Relaxed structures: Nb2CN

Films of Nb2CN with (100) faces were cut to different thicknesses. Each has the bulk's composition, and bare surfaces. Indices refer to the conventional cell of the ordered crystal (Imm2). On the hexagonal axes of the simpler crystal in which C and N aren't told apart, (100) is of the type {11-20}. The in-plane lattice was held at the bulk's, and all atoms relaxed.

Nb2CN (Imm2), relaxed in PBE (Quantum ESPRESSO):
{"group": "Imm2", "cell": {"a": 3.006, "b": 5.734, "c": 5.211}, "sites": [["C", "2b", 0, 0.5, 0.3294], ["N", "2a", 0, 0, 0.3377], ["Nb", "4d", 0, 0.249, 0.6664]]}

The (100) surface of Nb2CN (Imm2), 4.5 Å film, relaxed in PBE (Quantum ESPRESSO):
12
Lattice="5.7343 0 0 0 5.2106 0 0 0 16.0062" pbc="T T F"
C 0 0.784 6.648
Nb 1.447 4.472 6.608
Nb 4.288 4.472 6.608
N 2.867 0.715 6.692
Nb 1.417 1.718 8.003
Nb 4.318 1.718 8.003
N 0 3.477 8.003
C 2.867 3.463 8.003
N 2.867 0.715 9.314
C 0 0.784 9.358
Nb 1.447 4.472 9.398
Nb 4.288 4.472 9.398

The (100) surface of Nb2CN (Imm2), 6.0 Å film, relaxed in PBE (Quantum ESPRESSO):
16
Lattice="5.7343 0 0 0 5.2106 0 0 0 17.5093" pbc="T T F"
Nb 1.453 4.482 6.619
Nb 4.281 4.482 6.619
C 0 0.746 6.683
N 2.867 0.717 6.734
N 0 3.457 7.945
Nb 1.427 1.733 8.002
Nb 4.308 1.733 8.002
C 2.867 3.494 7.994
C 0 0.889 9.516
Nb 1.44 4.338 9.508
Nb 4.294 4.338 9.508
N 2.867 0.852 9.564
N 0 3.322 10.776
C 2.867 3.351 10.826
Nb 1.414 1.877 10.891
Nb 4.32 1.877 10.891

The (100) surface of Nb2CN (Imm2), 7.5 Å film, relaxed in PBE (Quantum ESPRESSO):
20
Lattice="5.7343 0 0 0 5.2106 0 0 0 19.0124" pbc="T T F"
Nb 1.457 4.483 6.607
Nb 4.277 4.483 6.607
N 2.867 0.713 6.73
C 0 0.75 6.697
Nb 1.427 1.728 8.011
Nb 4.307 1.728 8.011
N 0 3.463 7.969
C 2.867 3.483 7.962
C 0 0.91 9.506
N 2.867 0.86 9.506
Nb 1.43 4.337 9.506
Nb 4.304 4.337 9.506
Nb 1.427 1.728 11.002
Nb 4.307 1.728 11.002
N 0 3.463 11.043
C 2.867 3.483 11.05
N 2.867 0.713 12.283
C 0 0.75 12.316
Nb 1.457 4.483 12.405
Nb 4.277 4.483 12.405

The (100) surface of Nb2CN (Imm2), 9.0 Å film, relaxed in PBE (Quantum ESPRESSO):
24
Lattice="5.7343 0 0 0 5.2106 0 0 0 20.5156" pbc="T T F"
Nb 1.457 4.487 6.604
Nb 4.277 4.487 6.604
C 0 0.748 6.696
N 2.867 0.717 6.734
N 0 3.456 7.935
Nb 1.426 1.729 7.998
Nb 4.308 1.729 7.998
C 2.867 3.486 7.957
C 0 0.903 9.492
N 2.867 0.856 9.52
Nb 1.434 4.333 9.518
Nb 4.3 4.333 9.518
Nb 1.433 1.728 10.997
Nb 4.301 1.728 10.997
N 0 3.462 10.995
C 2.867 3.508 11.024
Nb 1.441 4.334 12.518
Nb 4.294 4.334 12.518
C 0 0.88 12.558
N 2.867 0.851 12.58
N 0 3.322 13.782
C 2.867 3.353 13.82
Nb 1.41 1.881 13.912
Nb 4.324 1.881 13.912
